Relaxed structures: Cs3RbF4

A uniaxial stress strained Cs3RbF4 along [100]. Positive strain is tensile. Indices refer to the conventional cell of the ordered crystal (Cmmm). On the cubic axes of the simpler crystal in which Rb and Cs aren't told apart, [100] is of the type <110>. The atoms and the rest of the lattice relaxed, so that the only stress is the imposed one.

Cs3RbF4 (Cmmm), -1.5% uniaxial strain along [100], relaxed in PBE (GPAW):
{"group": "Cmmm", "cell": {"a": 8.409, "b": 12.092, "c": 4.293}, "sites": [["Cs", "2b", 0, 0.5, 0], ["Cs", "4f", 0.25, 0.25, 0.5], ["F", "4h", 0.2409, 0, 0.5], ["F", "4i", 0, 0.2447, 0], ["Rb", "2a", 0, 0, 0]]}

Cs3RbF4 (Cmmm), -0.75% uniaxial strain along [100], relaxed in PBE (GPAW):
{"group": "Cmmm", "cell": {"a": 8.473, "b": 12.079, "c": 4.278}, "sites": [["Cs", "2b", 0, 0.5, 0], ["Cs", "4f", 0.25, 0.25, 0.5], ["F", "4h", 0.2409, 0, 0.5], ["F", "4i", 0, 0.2449, 0], ["Rb", "2a", 0, 0, 0]]}

Cs3RbF4 (Cmmm), +0.75% uniaxial strain along [100], relaxed in PBE (GPAW):
{"group": "Cmmm", "cell": {"a": 8.601, "b": 12.052, "c": 4.246}, "sites": [["Cs", "2b", 0, 0.5, 0], ["Cs", "4f", 0.25, 0.25, 0.5], ["F", "4h", 0.2409, 0, 0.5], ["F", "4i", 0, 0.2451, 0], ["Rb", "2a", 0, 0, 0]]}

Cs3RbF4 (Cmmm), +1.5% uniaxial strain along [100], relaxed in PBE (GPAW):
{"group": "Cmmm", "cell": {"a": 8.665, "b": 12.037, "c": 4.232}, "sites": [["Cs", "2b", 0, 0.5, 0], ["Cs", "4f", 0.25, 0.25, 0.5], ["F", "4h", 0.2409, 0, 0.5], ["F", "4i", 0, 0.2452, 0], ["Rb", "2a", 0, 0, 0]]}

Cs3RbF4 (Cmmm), +1.5% uniaxial strain along [100], other dimensions held, relaxed in PBE (GPAW):
{"group": "Cmmm", "cell": {"a": 8.665, "b": 12.066, "c": 4.263}, "sites": [["Cs", "2b", 0, 0.5, 0], ["Cs", "4f", 0.25, 0.25, 0.5], ["F", "4h", 0.2411, 0, 0.5], ["F", "4i", 0, 0.2451, 0], ["Rb", "2a", 0, 0, 0]]}
